Relaxed structures: InN

In InN, one In atom in 18 was replaced by Si, Hg or Pb. All runs used one cell of 36 atoms, in which the atoms and the lattice relaxed.

Si substituting for In in InN (P63mc), 1 in 18, relaxed in LDA:
{"group": "R3m", "cell": {"a": 10.415, "c": 16.893}, "sites": [["In", "3a", 0, 0, 0.3905], ["In", "3a", 0, 0, 0.7222], ["In", "9b", 0.2174, 0.1087, 0.2194], ["In", "9b", 0.2187, 0.1093, 0.8924], ["In", "9b", 0.2221, 0.4442, 0.2232], ["In", "18c", 0.001, 0.33, 0.0558], ["N", "3a", 0, 0, 0.2651], ["N", "3a", 0, 0, 0.5968], ["N", "3a", 0, 0, 0.9493], ["N", "9b", 0.1877, 0.0939, 0.0896], ["N", "9b", 0.2218, 0.4436, 0.0975], ["N", "9b", 0.2222, 0.4444, 0.4319], ["N", "18c", 0.0027, 0.3341, 0.9291], ["Si", "3a", 0, 0, 0.055]]}

Hg substituting for In in InN (P63mc), 1 in 18, spin-polarized, relaxed in LDA:
{"group": "R3m", "cell": {"a": 10.513, "c": 17.066}, "sites": [["Hg", "3a", 0, 0, 0.7205], ["In", "3a", 0, 0, 0.0567], ["In", "3a", 0, 0, 0.3904], ["In", "9b", 0.2218, 0.4436, 0.2218], ["In", "9b", 0.2221, 0.1111, 0.2232], ["In", "9b", 0.2221, 0.1111, 0.8898], ["In", "18c", 0.0003, 0.3341, 0.3892], ["N", "3a", 0, 0, 0.264], ["N", "3a", 0, 0, 0.5894], ["N", "3a", 0, 0, 0.9311], ["N", "9b", 0.2176, 0.4353, 0.4324], ["N", "9b", 0.2216, 0.4432, 0.0959], ["N", "9b", 0.2222, 0.4444, 0.7639], ["N", "18c", 0.0001, 0.3337, 0.9303]]}

Pb substituting for In in InN (P63mc), 1 in 18, relaxed in LDA:
{"group": "R3m", "cell": {"a": 10.544, "c": 17.078}, "sites": [["In", "3a", 0, 0, 0.3898], ["In", "3a", 0, 0, 0.7224], ["In", "9b", 0.221, 0.442, 0.555], ["In", "9b", 0.2218, 0.4437, 0.8913], ["In", "9b", 0.2219, 0.111, 0.5559], ["In", "18c", 0.0006, 0.3356, 0.0557], ["N", "3a", 0, 0, 0.2634], ["N", "3a", 0, 0, 0.5964], ["N", "3a", 0, 0, 0.9269], ["N", "9b", 0.2195, 0.4391, 0.7648], ["N", "9b", 0.2218, 0.1109, 0.7631], ["N", "9b", 0.2221, 0.4443, 0.0965], ["N", "18c", 0.0002, 0.333, 0.5968], ["Pb", "3a", 0, 0, 0.0562]]}
